Relaxed structures: KAuC2N2

In KAuC2N2, every K atom was replaced by Na, Rb or Cs. Each began in the structure of KAuC2N2, and the atoms and the lattice relaxed within its symmetry.

RbAuC2N2 (R-3), held on the lattice of KAuC2N2, relaxed in PBE (VASP):
{"group": "R-3", "cell": {"a": 7.561, "c": 26.305}, "sites": [["Au", "9d", 0, 0.5, 0.5], ["C", "18f", 0.0178, 0.4231, 0.4296], ["N", "18f", 0.0184, 0.3066, 0.7207], ["Rb", "3a", 0, 0, 0], ["Rb", "6c", 0, 0, 0.3538]]}
